Relaxed structures: Sc3Al2N5

Films of Sc3Al2N5 were cut with (100) or (110) faces. Each has the bulk's composition, and bare surfaces. Indices refer to the conventional cell of the ordered crystal (C2/m). On the cubic axes of the simpler crystal in which Al and Sc aren't told apart, (100) is of the type {211} and (110) is of the type {321}. The in-plane lattice was held at the bulk's, and all atoms relaxed.

The (110) surface of Sc3Al2N5 (C2/m), 11.6 Å film, relaxed in PBEsol (Quantum ESPRESSO):
40
Lattice="5.2948 0.0006 0 -1.7631 6.5905 0 0 0 24.0334" pbc="T T F"
N 1.374 0.418 6.597
Al 3.049 3.767 7.141
Sc 0.31 5.274 7.171
N 4.021 2.286 7.263
Sc 4.895 0.416 7.507
N 1.405 3.594 7.887
Sc 2.183 1.524 8.094
N 3.903 4.914 8.289
N 1.329 6.261 8.803
Al -0.4 3.004 8.907
N 0.413 1.231 9.365
Al 2.17 4.499 9.519
Sc -0.482 5.858 10.024
N 3.176 2.708 10.054
Sc 3.949 0.728 10.53
N 0.431 4.006 10.585
Sc 1.373 2.169 11.124
N 3.02 5.326 11.15
N 2.205 0.191 11.725
Al 3.965 3.53 11.72
N -0.453 1.708 12.309
Al 1.319 4.96 12.313
N 2.264 3.164 12.883
Sc -1.384 6.32 12.909
N -0.442 4.483 13.448
Sc 3.098 1.171 13.504
Sc 0.471 2.632 14.009
N 2.108 5.782 13.98
Al 3.114 3.991 14.514
N 1.339 0.668 14.669
Al 0.389 5.485 15.126
N 3.955 2.229 15.23
N 1.38 3.576 15.744
Sc 4.864 0.375 15.939
N 3.879 4.896 16.147
Sc 2.151 1.484 16.527
N 1.263 6.204 16.77
Sc -0.321 3.215 16.862
Al 2.235 4.723 16.893
N 0.378 1.48 17.437
